Relaxed structures: C6H18AlCl3N2

A uniaxial stress strained C6H18AlCl3N2 along [100]. Positive strain is tensile. The atoms and the rest of the lattice relaxed, so that the only stress is the imposed one.

C6H18AlCl3N2 (Pnma), relaxed in HSE06+D3 (VASP):
{"group": "Pnma", "cell": {"a": 9.437, "b": 9.888, "c": 12.827}, "sites": [["Al", "4c", 0.2033, 0.25, 0.0256], ["C", "4c", 0.0177, 0.25, 0.5292], ["C", "4c", 0.07, 0.25, 0.2406], ["C", "8d", 0.065, 0.629, 0.8853], ["C", "8d", 0.1242, 0.629, 0.3486], ["Cl", "4c", 0.0571, 0.25, 0.8943], ["Cl", "8d", 0.2207, 0.5614, 0.5936], ["H", "4c", 0.0226, 0.75, 0.7084], ["H", "4c", 0.1044, 0.25, 0.5858], ["H", "8d", 0.002, 0.5381, 0.8743], ["H", "8d", 0.026, 0.1601, 0.4809], ["H", "8d", 0.0327, 0.6281, 0.2963], ["H", "8d", 0.1084, 0.6291, 0.9638], ["H", "8d", 0.1216, 0.5387, 0.397], ["H", "8d", 0.133, 0.1602, 0.256], ["H", "8d", 0.1516, 0.6286, 0.8287], ["H", "8d", 0.2208, 0.6293, 0.3023], ["N", "4c", 0.024, 0.25, 0.1308], ["N", "4c", 0.1198, 0.75, 0.4159]]}

C6H18AlCl3N2 (Pnma), relaxed in rVV10 (our DFT code):
{"group": "Pnma", "cell": {"a": 9.423, "b": 9.779, "c": 12.742}, "sites": [["Al", "4c", 0.2037, 0.25, 0.0257], ["C", "4c", 0.0223, 0.25, 0.5293], ["C", "4c", 0.0694, 0.25, 0.2443], ["C", "8d", 0.0678, 0.626, 0.8842], ["C", "8d", 0.1216, 0.626, 0.3458], ["Cl", "4c", 0.0557, 0.25, 0.8918], ["Cl", "8d", 0.2196, 0.5566, 0.5949], ["H", "4c", 0.024, 0.75, 0.7041], ["H", "4c", 0.1096, 0.25, 0.5867], ["H", "8d", 0.0038, 0.5337, 0.8735], ["H", "8d", 0.0292, 0.6255, 0.2931], ["H", "8d", 0.0301, 0.1583, 0.4804], ["H", "8d", 0.1117, 0.6269, 0.9637], ["H", "8d", 0.1192, 0.5344, 0.3952], ["H", "8d", 0.133, 0.1585, 0.2594], ["H", "8d", 0.1546, 0.6256, 0.8264], ["H", "8d", 0.219, 0.627, 0.299], ["N", "4c", 0.0227, 0.25, 0.1322], ["N", "4c", 0.1173, 0.75, 0.4147]]}

C6H18AlCl3N2 (Pnma), relaxed in r2SCAN+D3(BJ) (our DFT code):
{"group": "Pnma", "cell": {"a": 9.402, "b": 9.822, "c": 12.77}, "sites": [["Al", "4c", 0.2036, 0.25, 0.0258], ["C", "4c", 0.0191, 0.25, 0.5286], ["C", "4c", 0.0695, 0.25, 0.2417], ["C", "8d", 0.0658, 0.6278, 0.8854], ["C", "8d", 0.1237, 0.6278, 0.3482], ["Cl", "4c", 0.0565, 0.25, 0.8936], ["Cl", "8d", 0.22, 0.5596, 0.5945], ["H", "4c", 0.0242, 0.75, 0.7079], ["H", "4c", 0.1052, 0.25, 0.5861], ["H", "8d", 0.0025, 0.5364, 0.8743], ["H", "8d", 0.0273, 0.1594, 0.4803], ["H", "8d", 0.0317, 0.6283, 0.2961], ["H", "8d", 0.1095, 0.6284, 0.9641], ["H", "8d", 0.1206, 0.5371, 0.3969], ["H", "8d", 0.1325, 0.1594, 0.2572], ["H", "8d", 0.1522, 0.6283, 0.8282], ["H", "8d", 0.2206, 0.6285, 0.3018], ["N", "4c", 0.0244, 0.25, 0.1306], ["N", "4c", 0.12, 0.75, 0.4166]]}

C6H18AlCl3N2 (Pnma), relaxed in r2SCAN+D4 (our DFT code):
{"group": "Pnma", "cell": {"a": 9.445, "b": 9.868, "c": 12.827}, "sites": [["Al", "4c", 0.2033, 0.25, 0.0257], ["C", "4c", 0.0176, 0.25, 0.5285], ["C", "4c", 0.0696, 0.25, 0.2408], ["C", "8d", 0.0652, 0.6284, 0.8858], ["C", "8d", 0.1244, 0.6284, 0.3487], ["Cl", "4c", 0.0569, 0.25, 0.894], ["Cl", "8d", 0.2206, 0.5605, 0.594], ["H", "4c", 0.0237, 0.75, 0.709], ["H", "4c", 0.1034, 0.25, 0.5857], ["H", "8d", 0.0023, 0.5374, 0.8746], ["H", "8d", 0.0258, 0.1598, 0.4804], ["H", "8d", 0.0331, 0.6291, 0.2966], ["H", "8d", 0.1084, 0.6289, 0.9642], ["H", "8d", 0.1209, 0.538, 0.3971], ["H", "8d", 0.1323, 0.1599, 0.2562], ["H", "8d", 0.1514, 0.629, 0.829], ["H", "8d", 0.221, 0.6288, 0.3028], ["N", "4c", 0.0246, 0.25, 0.1301], ["N", "4c", 0.1208, 0.75, 0.4168]]}

C6H18AlCl3N2 (Pnma), -1% uniaxial strain along [100], relaxed in HSE06+D3 (VASP):
{"group": "Pnma", "cell": {"a": 9.342, "b": 9.918, "c": 12.882}, "sites": [["Al", "4c", 0.2028, 0.25, 0.0256], ["C", "4c", 0.0207, 0.25, 0.5276], ["C", "4c", 0.0674, 0.25, 0.2395], ["C", "8d", 0.0684, 0.6294, 0.8862], ["C", "8d", 0.1216, 0.6293, 0.35], ["Cl", "4c", 0.0558, 0.25, 0.8946], ["Cl", "8d", 0.221, 0.5619, 0.5936], ["H", "4c", 0.0264, 0.75, 0.71], ["H", "4c", 0.1089, 0.25, 0.5834], ["H", "8d", 0.0045, 0.5387, 0.8761], ["H", "8d", 0.0285, 0.1604, 0.4794], ["H", "8d", 0.0293, 0.6289, 0.2979], ["H", "8d", 0.1129, 0.6301, 0.9641], ["H", "8d", 0.1183, 0.5394, 0.3983], ["H", "8d", 0.1311, 0.1605, 0.255], ["H", "8d", 0.1555, 0.6284, 0.8295], ["H", "8d", 0.2193, 0.6292, 0.304], ["N", "4c", 0.0214, 0.25, 0.13], ["N", "4c", 0.1177, 0.75, 0.4171]]}

C6H18AlCl3N2 (Pnma), -1% uniaxial strain along [100], relaxed in rVV10 (our DFT code):
{"group": "Pnma", "cell": {"a": 9.324, "b": 9.821, "c": 12.787}, "sites": [["Al", "4c", 0.2031, 0.25, 0.0254], ["C", "4c", 0.0252, 0.25, 0.5292], ["C", "4c", 0.0669, 0.25, 0.2432], ["C", "8d", 0.0714, 0.6265, 0.885], ["C", "8d", 0.1201, 0.6265, 0.3462], ["Cl", "4c", 0.0535, 0.25, 0.8919], ["Cl", "8d", 0.2195, 0.5575, 0.5945], ["H", "4c", 0.0275, 0.75, 0.7054], ["H", "4c", 0.1135, 0.25, 0.5863], ["H", "8d", 0.0066, 0.5346, 0.8744], ["H", "8d", 0.0268, 0.6261, 0.2937], ["H", "8d", 0.0329, 0.1587, 0.4805], ["H", "8d", 0.1157, 0.6274, 0.9642], ["H", "8d", 0.1176, 0.5353, 0.3953], ["H", "8d", 0.1312, 0.1589, 0.2583], ["H", "8d", 0.1591, 0.6259, 0.8275], ["H", "8d", 0.2185, 0.6275, 0.2995], ["N", "4c", 0.0199, 0.25, 0.1315], ["N", "4c", 0.1158, 0.75, 0.4148]]}

C6H18AlCl3N2 (Pnma), -1% uniaxial strain along [100], relaxed in r2SCAN+D3(BJ) (our DFT code):
{"group": "Pnma", "cell": {"a": 9.311, "b": 9.859, "c": 12.805}, "sites": [["Al", "4c", 0.2028, 0.25, 0.0256], ["C", "4c", 0.0214, 0.25, 0.5284], ["C", "4c", 0.0672, 0.25, 0.2407], ["C", "8d", 0.0691, 0.6283, 0.8862], ["C", "8d", 0.1227, 0.6283, 0.3486], ["Cl", "4c", 0.0544, 0.25, 0.8937], ["Cl", "8d", 0.2201, 0.5605, 0.5942], ["H", "4c", 0.0275, 0.75, 0.7091], ["H", "4c", 0.1085, 0.25, 0.5857], ["H", "8d", 0.0052, 0.5372, 0.8751], ["H", "8d", 0.0296, 0.1597, 0.4802], ["H", "8d", 0.0297, 0.6287, 0.2966], ["H", "8d", 0.113, 0.6289, 0.9648], ["H", "8d", 0.1196, 0.5379, 0.3971], ["H", "8d", 0.1307, 0.1598, 0.2562], ["H", "8d", 0.1565, 0.6288, 0.8292], ["H", "8d", 0.2204, 0.629, 0.3022], ["N", "4c", 0.0219, 0.25, 0.1299], ["N", "4c", 0.119, 0.75, 0.4168]]}

C6H18AlCl3N2 (Pnma), -1% uniaxial strain along [100], relaxed in r2SCAN+D4 (our DFT code):
{"group": "Pnma", "cell": {"a": 9.345, "b": 9.908, "c": 12.873}, "sites": [["Al", "4c", 0.2025, 0.25, 0.0256], ["C", "4c", 0.0204, 0.25, 0.5276], ["C", "4c", 0.0667, 0.25, 0.2396], ["C", "8d", 0.0691, 0.6289, 0.8868], ["C", "8d", 0.1226, 0.6289, 0.3497], ["Cl", "4c", 0.0551, 0.25, 0.894], ["Cl", "8d", 0.2209, 0.5613, 0.5939], ["H", "4c", 0.0278, 0.75, 0.7105], ["H", "4c", 0.1074, 0.25, 0.5843], ["H", "8d", 0.0055, 0.5382, 0.8755], ["H", "8d", 0.0284, 0.1601, 0.4796], ["H", "8d", 0.0301, 0.6297, 0.2979], ["H", "8d", 0.1124, 0.6294, 0.9651], ["H", "8d", 0.1192, 0.5389, 0.3979], ["H", "8d", 0.13, 0.1602, 0.2551], ["H", "8d", 0.1564, 0.6295, 0.8304], ["H", "8d", 0.2201, 0.6293, 0.3037], ["N", "4c", 0.0217, 0.25, 0.1293], ["N", "4c", 0.1192, 0.75, 0.4176]]}

C6H18AlCl3N2 (Pnma), +1% uniaxial strain along [100], relaxed in HSE06+D3 (VASP):
{"group": "Pnma", "cell": {"a": 9.531, "b": 9.844, "c": 12.793}, "sites": [["Al", "4c", 0.2037, 0.25, 0.0259], ["C", "4c", 0.0152, 0.25, 0.5284], ["C", "4c", 0.0707, 0.25, 0.2411], ["C", "8d", 0.0627, 0.6286, 0.8853], ["C", "8d", 0.1248, 0.6284, 0.3489], ["Cl", "4c", 0.0596, 0.25, 0.8939], ["Cl", "8d", 0.2214, 0.5605, 0.5942], ["H", "4c", 0.0212, 0.75, 0.7079], ["H", "4c", 0.1013, 0.25, 0.5849], ["H", "8d", 0.0005, 0.5372, 0.8741], ["H", "8d", 0.0232, 0.1597, 0.4798], ["H", "8d", 0.0339, 0.6276, 0.2967], ["H", "8d", 0.1052, 0.6286, 0.9641], ["H", "8d", 0.1225, 0.5378, 0.3974], ["H", "8d", 0.1331, 0.1598, 0.2567], ["H", "8d", 0.1488, 0.6284, 0.8288], ["H", "8d", 0.2201, 0.6288, 0.3022], ["N", "4c", 0.0255, 0.25, 0.1309], ["N", "4c", 0.1207, 0.75, 0.4164]]}

C6H18AlCl3N2 (Pnma), +1% uniaxial strain along [100], relaxed in rVV10 (our DFT code):
{"group": "Pnma", "cell": {"a": 9.512, "b": 9.751, "c": 12.689}, "sites": [["Al", "4c", 0.2042, 0.25, 0.0258], ["C", "4c", 0.0202, 0.25, 0.5287], ["C", "4c", 0.0694, 0.25, 0.2449], ["C", "8d", 0.0657, 0.6257, 0.8846], ["C", "8d", 0.1217, 0.6256, 0.3456], ["Cl", "4c", 0.0585, 0.25, 0.8908], ["Cl", "8d", 0.2202, 0.556, 0.5955], ["H", "4c", 0.0235, 0.75, 0.7037], ["H", "4c", 0.1069, 0.25, 0.5861], ["H", "8d", 0.0025, 0.5331, 0.8735], ["H", "8d", 0.0276, 0.1581, 0.4796], ["H", "8d", 0.0298, 0.6249, 0.2931], ["H", "8d", 0.1084, 0.6266, 0.9647], ["H", "8d", 0.12, 0.5338, 0.3952], ["H", "8d", 0.1324, 0.1582, 0.2604], ["H", "8d", 0.1522, 0.6255, 0.8271], ["H", "8d", 0.2178, 0.6267, 0.2981], ["N", "4c", 0.0239, 0.25, 0.1322], ["N", "4c", 0.1178, 0.75, 0.4147]]}

C6H18AlCl3N2 (Pnma), +1% uniaxial strain along [100], relaxed in r2SCAN+D3(BJ) (our DFT code):
{"group": "Pnma", "cell": {"a": 9.499, "b": 9.787, "c": 12.721}, "sites": [["Al", "4c", 0.2044, 0.25, 0.026], ["C", "4c", 0.017, 0.25, 0.528], ["C", "4c", 0.0709, 0.25, 0.2424], ["C", "8d", 0.0627, 0.6274, 0.8854], ["C", "8d", 0.1239, 0.6274, 0.3481], ["Cl", "4c", 0.0596, 0.25, 0.8929], ["Cl", "8d", 0.2202, 0.5589, 0.5951], ["H", "4c", 0.0222, 0.75, 0.7073], ["H", "4c", 0.1025, 0.25, 0.5855], ["H", "8d", 0.0002, 0.5357, 0.8739], ["H", "8d", 0.0249, 0.159, 0.4794], ["H", "8d", 0.0324, 0.6277, 0.2961], ["H", "8d", 0.1053, 0.6279, 0.9646], ["H", "8d", 0.1213, 0.5363, 0.397], ["H", "8d", 0.1332, 0.1591, 0.2581], ["H", "8d", 0.1486, 0.6281, 0.8283], ["H", "8d", 0.2194, 0.6281, 0.3012], ["N", "4c", 0.0266, 0.25, 0.1308], ["N", "4c", 0.1205, 0.75, 0.4168]]}

C6H18AlCl3N2 (Pnma), +1% uniaxial strain along [100], relaxed in r2SCAN+D4 (our DFT code):
{"group": "Pnma", "cell": {"a": 9.534, "b": 9.833, "c": 12.785}, "sites": [["Al", "4c", 0.2038, 0.25, 0.0259], ["C", "4c", 0.0154, 0.25, 0.5279], ["C", "4c", 0.0709, 0.25, 0.2415], ["C", "8d", 0.0625, 0.628, 0.8856], ["C", "8d", 0.1249, 0.628, 0.3487], ["Cl", "4c", 0.0594, 0.25, 0.8935], ["Cl", "8d", 0.221, 0.5598, 0.5946], ["H", "4c", 0.0218, 0.75, 0.7083], ["H", "4c", 0.1006, 0.25, 0.5851], ["H", "8d", 0.0003, 0.5367, 0.8742], ["H", "8d", 0.0233, 0.1595, 0.4796], ["H", "8d", 0.0341, 0.6286, 0.2967], ["H", "8d", 0.1051, 0.6285, 0.9644], ["H", "8d", 0.1218, 0.5373, 0.3973], ["H", "8d", 0.133, 0.1596, 0.2571], ["H", "8d", 0.1481, 0.6287, 0.8288], ["H", "8d", 0.2203, 0.6284, 0.3023], ["N", "4c", 0.0265, 0.25, 0.1305], ["N", "4c", 0.1215, 0.75, 0.4171]]}

C6H18AlCl3N2 (Pnma), +2% uniaxial strain along [100], relaxed in HSE06+D3 (VASP):
{"group": "Pnma", "cell": {"a": 9.625, "b": 9.808, "c": 12.764}, "sites": [["Al", "4c", 0.2047, 0.25, 0.0262], ["C", "4c", 0.0136, 0.25, 0.5278], ["C", "4c", 0.0726, 0.25, 0.2419], ["C", "8d", 0.0594, 0.6282, 0.8849], ["C", "8d", 0.1248, 0.628, 0.349], ["Cl", "4c", 0.0625, 0.25, 0.8937], ["Cl", "8d", 0.2213, 0.5597, 0.5947], ["H", "4c", 0.0185, 0.75, 0.7072], ["H", "4c", 0.0989, 0.25, 0.5843], ["H", "8d", 0.0023, 0.0364, 0.1256], ["H", "8d", 0.0215, 0.1593, 0.4792], ["H", "8d", 0.0345, 0.6269, 0.2972], ["H", "8d", 0.1023, 0.6288, 0.9637], ["H", "8d", 0.1231, 0.537, 0.3978], ["H", "8d", 0.1344, 0.1595, 0.2576], ["H", "8d", 0.1442, 0.6275, 0.8279], ["H", "8d", 0.2189, 0.6285, 0.3019], ["N", "4c", 0.0279, 0.25, 0.1314], ["N", "4c", 0.1209, 0.75, 0.4167]]}

C6H18AlCl3N2 (Pnma), +2% uniaxial strain along [100], relaxed in rVV10 (our DFT code):
{"group": "Pnma", "cell": {"a": 9.606, "b": 9.718, "c": 12.652}, "sites": [["Al", "4c", 0.205, 0.25, 0.0259], ["C", "4c", 0.0182, 0.25, 0.5284], ["C", "4c", 0.071, 0.25, 0.2455], ["C", "8d", 0.0628, 0.6253, 0.8845], ["C", "8d", 0.1221, 0.6252, 0.3454], ["Cl", "4c", 0.0612, 0.25, 0.8903], ["Cl", "8d", 0.2204, 0.5553, 0.5959], ["H", "4c", 0.0212, 0.75, 0.7031], ["H", "4c", 0.1041, 0.25, 0.5859], ["H", "8d", 0.0003, 0.5323, 0.8732], ["H", "8d", 0.0255, 0.1578, 0.4791], ["H", "8d", 0.0308, 0.6244, 0.2931], ["H", "8d", 0.105, 0.6262, 0.9648], ["H", "8d", 0.1207, 0.533, 0.3953], ["H", "8d", 0.1333, 0.158, 0.261], ["H", "8d", 0.1486, 0.6252, 0.8269], ["H", "8d", 0.217, 0.6263, 0.2976], ["N", "4c", 0.026, 0.25, 0.1324], ["N", "4c", 0.1184, 0.75, 0.4148]]}

C6H18AlCl3N2 (Pnma), +2% uniaxial strain along [100], relaxed in r2SCAN+D3(BJ) (our DFT code):
{"group": "Pnma", "cell": {"a": 9.593, "b": 9.752, "c": 12.684}, "sites": [["Al", "4c", 0.2055, 0.25, 0.0262], ["C", "4c", 0.0151, 0.25, 0.5276], ["C", "4c", 0.0728, 0.25, 0.2431], ["C", "8d", 0.0594, 0.627, 0.8853], ["C", "8d", 0.124, 0.6269, 0.3479], ["Cl", "4c", 0.0624, 0.25, 0.8924], ["Cl", "8d", 0.2201, 0.5582, 0.5954], ["H", "4c", 0.0195, 0.75, 0.7066], ["H", "4c", 0.0998, 0.25, 0.5852], ["H", "8d", 0.0025, 0.035, 0.1264], ["H", "8d", 0.0228, 0.1587, 0.4789], ["H", "8d", 0.0333, 0.6272, 0.296], ["H", "8d", 0.1013, 0.6274, 0.9648], ["H", "8d", 0.1218, 0.5356, 0.397], ["H", "8d", 0.1344, 0.1588, 0.2589], ["H", "8d", 0.1447, 0.6278, 0.8282], ["H", "8d", 0.2185, 0.6277, 0.3007], ["N", "4c", 0.0291, 0.25, 0.131], ["N", "4c", 0.1209, 0.75, 0.4168]]}

C6H18AlCl3N2 (Pnma), +2% uniaxial strain along [100], relaxed in r2SCAN+D4 (our DFT code):
{"group": "Pnma", "cell": {"a": 9.628, "b": 9.801, "c": 12.747}, "sites": [["Al", "4c", 0.2048, 0.25, 0.0261], ["C", "4c", 0.0134, 0.25, 0.5278], ["C", "4c", 0.0727, 0.25, 0.2422], ["C", "8d", 0.0592, 0.6276, 0.8854], ["C", "8d", 0.1253, 0.6276, 0.3484], ["Cl", "4c", 0.062, 0.25, 0.8931], ["Cl", "8d", 0.2209, 0.5591, 0.5949], ["H", "4c", 0.0191, 0.75, 0.7076], ["H", "4c", 0.0978, 0.25, 0.5851], ["H", "8d", 0.0023, 0.036, 0.1262], ["H", "8d", 0.0212, 0.1592, 0.4793], ["H", "8d", 0.0353, 0.6281, 0.2964], ["H", "8d", 0.1012, 0.628, 0.9645], ["H", "8d", 0.1225, 0.5366, 0.3972], ["H", "8d", 0.1342, 0.1593, 0.2579], ["H", "8d", 0.1442, 0.6284, 0.8285], ["H", "8d", 0.2198, 0.628, 0.3018], ["N", "4c", 0.0289, 0.25, 0.1308], ["N", "4c", 0.1221, 0.75, 0.417]]}

C6H18AlCl3N2 (Pnma), +2% uniaxial strain along [100], other dimensions held, relaxed in HSE06+D3 (VASP):
{"group": "Pnma", "cell": {"a": 9.625, "b": 9.88, "c": 12.83}, "sites": [["Al", "4c", 0.2052, 0.25, 0.0261], ["C", "4c", 0.0141, 0.25, 0.5278], ["C", "4c", 0.0735, 0.25, 0.241], ["C", "8d", 0.0588, 0.629, 0.885], ["C", "8d", 0.1241, 0.6288, 0.3496], ["Cl", "4c", 0.0627, 0.25, 0.8944], ["Cl", "8d", 0.2208, 0.561, 0.5941], ["H", "4c", 0.0174, 0.75, 0.7081], ["H", "4c", 0.0996, 0.25, 0.5839], ["H", "8d", 0.003, 0.0379, 0.1254], ["H", "8d", 0.0219, 0.16, 0.4794], ["H", "8d", 0.0339, 0.6279, 0.2978], ["H", "8d", 0.1018, 0.6295, 0.9633], ["H", "8d", 0.1222, 0.5386, 0.3981], ["H", "8d", 0.1354, 0.1602, 0.2566], ["H", "8d", 0.1435, 0.6282, 0.8282], ["H", "8d", 0.2184, 0.6292, 0.3028], ["N", "4c", 0.0285, 0.25, 0.1312], ["N", "4c", 0.1203, 0.75, 0.4169]]}

C6H18AlCl3N2 (Pnma), +2% uniaxial strain along [100], other dimensions held, relaxed in rVV10 (our DFT code):
{"group": "Pnma", "cell": {"a": 9.606, "b": 9.782, "c": 12.738}, "sites": [["Al", "4c", 0.2057, 0.25, 0.0259], ["C", "4c", 0.0191, 0.25, 0.5279], ["C", "4c", 0.0728, 0.25, 0.2446], ["C", "8d", 0.0618, 0.6261, 0.8841], ["C", "8d", 0.1209, 0.626, 0.3465], ["Cl", "4c", 0.0615, 0.25, 0.8914], ["Cl", "8d", 0.2197, 0.5564, 0.5952], ["H", "4c", 0.019, 0.75, 0.7039], ["H", "4c", 0.1052, 0.25, 0.5849], ["H", "8d", 0.0008, 0.0337, 0.1269], ["H", "8d", 0.0263, 0.1584, 0.4789], ["H", "8d", 0.03, 0.6259, 0.2941], ["H", "8d", 0.1044, 0.6269, 0.9637], ["H", "8d", 0.1185, 0.5344, 0.3959], ["H", "8d", 0.1352, 0.1585, 0.2598], ["H", "8d", 0.1473, 0.6259, 0.8266], ["H", "8d", 0.2163, 0.6267, 0.2995], ["N", "4c", 0.0271, 0.25, 0.1324], ["N", "4c", 0.1173, 0.75, 0.4155]]}

C6H18AlCl3N2 (Pnma), +2% uniaxial strain along [100], other dimensions held, relaxed in r2SCAN+D3(BJ) (our DFT code):
{"group": "Pnma", "cell": {"a": 9.593, "b": 9.817, "c": 12.771}, "sites": [["Al", "4c", 0.2058, 0.25, 0.026], ["C", "4c", 0.0155, 0.25, 0.5278], ["C", "4c", 0.0736, 0.25, 0.2419], ["C", "8d", 0.0589, 0.6278, 0.8854], ["C", "8d", 0.1238, 0.6278, 0.3486], ["Cl", "4c", 0.0623, 0.25, 0.8933], ["Cl", "8d", 0.2196, 0.5594, 0.5946], ["H", "4c", 0.0184, 0.75, 0.7078], ["H", "4c", 0.1002, 0.25, 0.585], ["H", "8d", 0.0029, 0.0363, 0.1264], ["H", "8d", 0.0232, 0.1593, 0.4794], ["H", "8d", 0.0335, 0.6284, 0.2966], ["H", "8d", 0.1008, 0.628, 0.9644], ["H", "8d", 0.1208, 0.537, 0.3972], ["H", "8d", 0.1354, 0.1594, 0.2575], ["H", "8d", 0.1443, 0.6287, 0.8287], ["H", "8d", 0.2187, 0.6282, 0.302], ["N", "4c", 0.0295, 0.25, 0.1307], ["N", "4c", 0.1206, 0.75, 0.417]]}

C6H18AlCl3N2 (Pnma), +2% uniaxial strain along [100], other dimensions held, relaxed in r2SCAN+D4 (our DFT code):
{"group": "Pnma", "cell": {"a": 9.628, "b": 9.869, "c": 12.826}, "sites": [["Al", "4c", 0.2052, 0.25, 0.0258], ["C", "4c", 0.0139, 0.25, 0.5279], ["C", "4c", 0.0735, 0.25, 0.241], ["C", "8d", 0.0588, 0.6284, 0.8856], ["C", "8d", 0.1249, 0.6284, 0.349], ["Cl", "4c", 0.0621, 0.25, 0.8938], ["Cl", "8d", 0.2205, 0.5604, 0.5941], ["H", "4c", 0.0182, 0.75, 0.7088], ["H", "4c", 0.0983, 0.25, 0.5848], ["H", "8d", 0.0027, 0.0374, 0.126], ["H", "8d", 0.0216, 0.1598, 0.4796], ["H", "8d", 0.035, 0.6293, 0.297], ["H", "8d", 0.1008, 0.6287, 0.9643], ["H", "8d", 0.1215, 0.538, 0.3974], ["H", "8d", 0.135, 0.1599, 0.2565], ["H", "8d", 0.1439, 0.6293, 0.8291], ["H", "8d", 0.2195, 0.6287, 0.3029], ["N", "4c", 0.0293, 0.25, 0.1303], ["N", "4c", 0.1216, 0.75, 0.4172]]}
